Relaxed structures: ReO3

In ReO3, one Re atom in 8 was replaced by V, Ta or W. All runs used one cell of 32 atoms, in which the atoms and the lattice relaxed.

ReO3 (Pm-3m), relaxed in RPBE (our DFT code):
{"group": "Pm-3m", "cell": {"a": 3.793}, "sites": [["O", "3d", 0, 0, 0.5], ["Re", "1a", 0, 0, 0]]}

V substituting for Re in ReO3 (Pm-3m), 1 in 8, relaxed in r2SCAN (our DFT code):
{"group": "Pm-3m", "cell": {"a": 7.471}, "sites": [["O", "6e", 0, 0, 0.2522], ["O", "6f", 0.2505, 0.5, 0.5], ["O", "12h", 0, 0.2513, 0.5], ["Re", "1b", 0.5, 0.5, 0.5], ["Re", "3c", 0, 0.5, 0.5], ["Re", "3d", 0, 0, 0.5], ["V", "1a", 0, 0, 0]]}

V substituting for Re in ReO3 (Pm-3m), 1 in 8, relaxed in PBE (VASP):
{"group": "Pm-3m", "cell": {"a": 7.564}, "sites": [["O", "6e", 0, 0, 0.2513], ["O", "6f", 0.2505, 0.5, 0.5], ["O", "12h", 0, 0.2511, 0.5], ["Re", "1b", 0.5, 0.5, 0.5], ["Re", "3c", 0, 0.5, 0.5], ["Re", "3d", 0, 0, 0.5], ["V", "1a", 0, 0, 0]]}

V substituting for Re in ReO3 (Pm-3m), 1 in 8, relaxed in RPBE (our DFT code):
{"group": "Pm-3m", "cell": {"a": 7.568}, "sites": [["O", "6e", 0, 0, 0.2528], ["O", "6f", 0.2506, 0.5, 0.5], ["O", "12h", 0, 0.2514, 0.5], ["Re", "1b", 0.5, 0.5, 0.5], ["Re", "3c", 0, 0.5, 0.5], ["Re", "3d", 0, 0, 0.5], ["V", "1a", 0, 0, 0]]}

Ta substituting for Re in ReO3 (Pm-3m), 1 in 8, relaxed in r2SCAN (our DFT code):
{"group": "Pm-3m", "cell": {"a": 7.528}, "sites": [["O", "6e", 0, 0, 0.2572], ["O", "6f", 0.2505, 0.5, 0.5], ["O", "12h", 0, 0.2509, 0.5], ["Re", "1b", 0.5, 0.5, 0.5], ["Re", "3c", 0, 0.5, 0.5], ["Re", "3d", 0, 0, 0.5], ["Ta", "1a", 0, 0, 0]]}

Ta substituting for Re in ReO3 (Pm-3m), 1 in 8, relaxed in PBE (VASP):
{"group": "Pm-3m", "cell": {"a": 7.62}, "sites": [["O", "6e", 0, 0, 0.2564], ["O", "6f", 0.2504, 0.5, 0.5], ["O", "12h", 0, 0.2508, 0.5], ["Re", "1b", 0.5, 0.5, 0.5], ["Re", "3c", 0, 0.5, 0.5], ["Re", "3d", 0, 0, 0.5], ["Ta", "1a", 0, 0, 0]]}

Ta substituting for Re in ReO3 (Pm-3m), 1 in 8, relaxed in RPBE (our DFT code):
{"group": "Pm-3m", "cell": {"a": 7.624}, "sites": [["O", "6e", 0, 0, 0.2573], ["O", "6f", 0.2505, 0.5, 0.5], ["O", "12h", 0, 0.2509, 0.5], ["Re", "1b", 0.5, 0.5, 0.5], ["Re", "3c", 0, 0.5, 0.5], ["Re", "3d", 0, 0, 0.5], ["Ta", "1a", 0, 0, 0]]}

W substituting for Re in ReO3 (Pm-3m), 1 in 8, relaxed in r2SCAN (our DFT code):
{"group": "Pm-3m", "cell": {"a": 7.504}, "sites": [["O", "6e", 0, 0, 0.2521], ["O", "6f", 0.2499, 0.5, 0.5], ["O", "12h", 0, 0.25, 0.5], ["Re", "1b", 0.5, 0.5, 0.5], ["Re", "3c", 0, 0.5, 0.5], ["Re", "3d", 0, 0, 0.5], ["W", "1a", 0, 0, 0]]}

W substituting for Re in ReO3 (Pm-3m), 1 in 8, relaxed in PBE (VASP):
{"group": "Pm-3m", "cell": {"a": 7.596}, "sites": [["O", "6e", 0, 0, 0.2515], ["O", "6f", 0.25, 0.5, 0.5], ["O", "12h", 0, 0.2499, 0.5], ["Re", "1b", 0.5, 0.5, 0.5], ["Re", "3c", 0, 0.5, 0.5], ["Re", "3d", 0, 0, 0.5], ["W", "1a", 0, 0, 0]]}

W substituting for Re in ReO3 (Pm-3m), 1 in 8, relaxed in RPBE (our DFT code):
{"group": "Pm-3m", "cell": {"a": 7.598}, "sites": [["O", "6e", 0, 0, 0.2521], ["O", "6f", 0.25, 0.5, 0.5], ["O", "12h", 0, 0.25, 0.5], ["Re", "1b", 0.5, 0.5, 0.5], ["Re", "3c", 0, 0.5, 0.5], ["Re", "3d", 0, 0, 0.5], ["W", "1a", 0, 0, 0]]}
